Relaxed structures: PbZnTe2

Hydrostatic pressure was applied to PbZnTe2. The atoms and the lattice relaxed at each pressure.

PbZnTe2 (R-3m), unstable to distortion according to a learned potential, relaxed in LDA (SIESTA):
{"group": "R-3m", "cell": {"a": 4.237, "c": 21.188}, "sites": [["Pb", "3a", 0, 0, 0], ["Te", "6c", 0, 0, 0.2375], ["Zn", "3b", 0, 0, 0.5]]}

PbZnTe2 (R-3m), at 1 GPa, relaxed in r2SCAN (VASP):
{"group": "R-3m", "cell": {"a": 4.266, "c": 21.499}, "sites": [["Pb", "3a", 0, 0, 0], ["Te", "6c", 0, 0, 0.2375], ["Zn", "3b", 0, 0, 0.5]]}

PbZnTe2 (R-3m), at 1 GPa, relaxed in PBEsol (GPAW):
{"group": "R-3m", "cell": {"a": 4.199, "c": 21.175}, "sites": [["Pb", "3a", 0, 0, 0], ["Te", "6c", 0, 0, 0.2372], ["Zn", "3b", 0, 0, 0.5]]}

PbZnTe2 (R-3m), at 1 GPa, relaxed in LDA (SIESTA):
{"group": "R-3m", "cell": {"a": 4.21, "c": 21.094}, "sites": [["Pb", "3a", 0, 0, 0], ["Te", "6c", 0, 0, 0.2375], ["Zn", "3b", 0, 0, 0.5]]}

PbZnTe2 (R-3m), at 2 GPa, relaxed in r2SCAN (VASP):
{"group": "R-3m", "cell": {"a": 4.239, "c": 21.393}, "sites": [["Pb", "3a", 0, 0, 0], ["Te", "6c", 0, 0, 0.2375], ["Zn", "3b", 0, 0, 0.5]]}

PbZnTe2 (R-3m), at 2 GPa, relaxed in PBEsol (GPAW):
{"group": "R-3m", "cell": {"a": 4.173, "c": 21.081}, "sites": [["Pb", "3a", 0, 0, 0], ["Te", "6c", 0, 0, 0.2372], ["Zn", "3b", 0, 0, 0.5]]}

PbZnTe2 (R-3m), at 2 GPa, relaxed in LDA (SIESTA):
{"group": "R-3m", "cell": {"a": 4.186, "c": 21.003}, "sites": [["Pb", "3a", 0, 0, 0], ["Te", "6c", 0, 0, 0.2375], ["Zn", "3b", 0, 0, 0.5]]}

PbZnTe2 (R-3m), at 3 GPa, relaxed in r2SCAN (VASP):
{"group": "R-3m", "cell": {"a": 4.214, "c": 21.297}, "sites": [["Pb", "3a", 0, 0, 0], ["Te", "6c", 0, 0, 0.2375], ["Zn", "3b", 0, 0, 0.5]]}

PbZnTe2 (R-3m), at 3 GPa, relaxed in PBEsol (GPAW):
{"group": "R-3m", "cell": {"a": 4.15, "c": 20.992}, "sites": [["Pb", "3a", 0, 0, 0], ["Te", "6c", 0, 0, 0.2372], ["Zn", "3b", 0, 0, 0.5]]}

PbZnTe2 (R-3m), at 3 GPa, relaxed in LDA (SIESTA):
{"group": "R-3m", "cell": {"a": 4.164, "c": 20.919}, "sites": [["Pb", "3a", 0, 0, 0], ["Te", "6c", 0, 0, 0.2375], ["Zn", "3b", 0, 0, 0.5]]}

PbZnTe2 (R-3m), at 4 GPa, relaxed in r2SCAN (VASP):
{"group": "R-3m", "cell": {"a": 4.19, "c": 21.208}, "sites": [["Pb", "3a", 0, 0, 0], ["Te", "6c", 0, 0, 0.2375], ["Zn", "3b", 0, 0, 0.5]]}

PbZnTe2 (R-3m), at 4 GPa, relaxed in PBEsol (GPAW):
{"group": "R-3m", "cell": {"a": 4.127, "c": 20.913}, "sites": [["Pb", "3a", 0, 0, 0], ["Te", "6c", 0, 0, 0.2372], ["Zn", "3b", 0, 0, 0.5]]}

PbZnTe2 (R-3m), at 4 GPa, relaxed in LDA (SIESTA):
{"group": "R-3m", "cell": {"a": 4.142, "c": 20.842}, "sites": [["Pb", "3a", 0, 0, 0], ["Te", "6c", 0, 0, 0.2375], ["Zn", "3b", 0, 0, 0.5]]}
